Relaxed structures: AuBiOTe

In AuBiOTe at 1.5 GPa, every Au atom was replaced by Ag, In or Hg. Each began in the structure of AuBiOTe, and the atoms and the lattice relaxed at 1.5 GPa within its symmetry.

AuBiOTe (Cmme), at 1.5 GPa, relaxed in r2SCAN:
{"group": "Cmme", "cell": {"a": 5.716, "b": 5.771, "c": 10.393}, "sites": [["Au", "4e", 0.25, 0.25, 0], ["Bi", "4g", 0, 0.25, 0.3836], ["O", "4b", 0.25, 0, 0.5], ["Te", "4g", 0, 0.25, 0.7833]]}

AgBiOTe (Cmme), at 1.5 GPa, relaxed in r2SCAN:
{"group": "Cmme", "cell": {"a": 5.735, "b": 5.77, "c": 10.438}, "sites": [["Ag", "4c", 0, 0, 0], ["Bi", "4g", 0, 0.25, 0.3848], ["O", "4b", 0.25, 0, 0.5], ["Te", "4g", 0, 0.25, 0.7825]]}

AgBiOTe (Cmme), at 1.5 GPa, relaxed in PBEsol:
{"group": "Cmme", "cell": {"a": 5.689, "b": 5.724, "c": 10.291}, "sites": [["Ag", "4c", 0, 0, 0], ["Bi", "4g", 0, 0.25, 0.3821], ["O", "4b", 0.25, 0, 0.5], ["Te", "4g", 0, 0.25, 0.7819]]}

AgBiOTe (Cmme), at 1.5 GPa, relaxed in HSE06:
{"group": "Cmme", "cell": {"a": 5.734, "b": 5.765, "c": 10.391}, "sites": [["Ag", "4c", 0, 0, 0], ["Bi", "4g", 0, 0.25, 0.3854], ["O", "4b", 0.25, 0, 0.5], ["Te", "4g", 0, 0.25, 0.7818]]}

InBiOTe (Cmme), at 1.5 GPa, relaxed in r2SCAN:
{"group": "Cmme", "cell": {"a": 5.695, "b": 5.733, "c": 11.715}, "sites": [["Bi", "4g", 0, 0.25, 0.3972], ["In", "4c", 0, 0, 0], ["O", "4b", 0.25, 0, 0.5], ["Te", "4g", 0, 0.25, 0.7602]]}

InBiOTe (Cmme), at 1.5 GPa, relaxed in PBEsol:
{"group": "Cmme", "cell": {"a": 5.651, "b": 5.697, "c": 11.556}, "sites": [["Bi", "4g", 0, 0.25, 0.3951], ["In", "4c", 0, 0, 0], ["O", "4b", 0.25, 0, 0.5], ["Te", "4g", 0, 0.25, 0.76]]}

InBiOTe (Cmme), at 1.5 GPa, relaxed in HSE06:
{"group": "Cmme", "cell": {"a": 5.676, "b": 5.726, "c": 11.65}, "sites": [["Bi", "4g", 0, 0.25, 0.3974], ["In", "4c", 0, 0, 0], ["O", "4b", 0.25, 0, 0.5], ["Te", "4g", 0, 0.25, 0.7604]]}

HgBiOTe (Cmme), at 1.5 GPa, relaxed in r2SCAN:
{"group": "Cmme", "cell": {"a": 5.718, "b": 5.783, "c": 11.269}, "sites": [["Bi", "4g", 0, 0.25, 0.393], ["Hg", "4c", 0, 0, 0], ["O", "4b", 0.25, 0, 0.5], ["Te", "4g", 0, 0.25, 0.7631]]}

HgBiOTe (Cmme), at 1.5 GPa, relaxed in PBEsol:
{"group": "Cmme", "cell": {"a": 5.696, "b": 5.736, "c": 11.003}, "sites": [["Bi", "4g", 0, 0.25, 0.3896], ["Hg", "4c", 0, 0, 0], ["O", "4b", 0.25, 0, 0.5], ["Te", "4g", 0, 0.25, 0.7638]]}

HgBiOTe (Cmme), at 1.5 GPa, relaxed in HSE06:
{"group": "Cmme", "cell": {"a": 5.724, "b": 5.779, "c": 11.116}, "sites": [["Bi", "4g", 0, 0.25, 0.3925], ["Hg", "4c", 0, 0, 0], ["O", "4b", 0.25, 0, 0.5], ["Te", "4g", 0, 0.25, 0.7638]]}
